Mg2TiGeO6 (C2/m)

This crystal was derived from MgSiO3 (Cmcm) by replacing 50% of the Si by Ge in an ordered pattern, then replacing Si by Ti.

How was it computed?
Structure relaxed by r2SCAN in our DFT code. Also run on that structure: the hybrid HSE06 (our DFT code). Relaxed separately: PBEsol (our DFT code).

Computing times, on virtual CPUs of a shared AMD EPYC server
Method | k-points | One run
r2SCAN (our DFT code) | 10×10×4 | 62 s on 1 CPU
PBEsol (our DFT code) | 10×10×4 | 42 s on 1 CPU
SCAN+rVV10 (VASP) | 10×10×4 | not given
r2SCAN+D3(BJ)-ATM (our DFT code) | 10×10×4 | 45 s on 1 CPU
HSE06 (our DFT code) | 6×6×2 | 67 s on 1 CPU
DD-r2SCANH (our DFT code) | 6×6×2 | 89 s on 1 CPU
RPA@r2SCAN (VASP) | n/a | not given
One run is the wall time to compute the 10-atom cell from scratch, at fixed geometry with those k-points, plus any analysis of its bands, orbitals and charges, which differs between methods. One run of DD-r2SCANH (our DFT code) leaves out the run for its permittivity. The RPA's time for a cell covers about twenty starts of its program, on the primitive cell and several k-meshes, which count as one run.

Where are the atoms?
The crystal is monoclinic (C2/m). Its primitive cell in JSON:
{"lattice_angstrom": [[1.4206, -4.6769, -0.1222], [1.4206, 4.6769, 0.1222], [0.0, 0.1814, 7.0837]], "species": ["O", "O", "O", "O", "O", "O", "Mg", "Mg", "Ge", "Ti"], "fractional": [[0.0859, 0.9141, 0.2475], [0.9141, 0.0859, 0.7525], [0.6317, 0.3683, 0.5793], [0.3683, 0.6317, 0.4207], [0.3699, 0.6301, 0.0527], [0.6301, 0.3699, 0.9473], [0.7414, 0.2586, 0.2348], [0.2586, 0.7414, 0.7652], [0.0, 0.0, 0.0], [0.0, 0.0, 0.5]]}

What does the calculation predict?
Band gap (eV): r2SCAN gives 2.68, HSE06 gives 3.83, PBEsol gives 2.29
Formation energy (eV/atom): r2SCAN gives −2.663, PBEsol gives −2.515
Volume per atom (Å³): r2SCAN gives 9.41, PBEsol gives 9.42
Bulk modulus (GPa): PBEsol gives 174

In r2SCAN the gap is indirect; the valence edge is mainly O p; the conduction edge is mainly Ti d.

What is known of its stability?
At 0 K, r2SCAN finds it unstable, with imaginary vibration at the zone centre (down to 97i cm⁻¹). The RPA's numerical error is about 5 meV per atom in a crystal with a clear gap and 15 in one without, or at times three times that, so it doesn't resolve smaller differences. In RPA@r2SCAN (VASP), at the r2SCAN geometry, this crystal's formation energy from the elements is −2.676 eV/atom.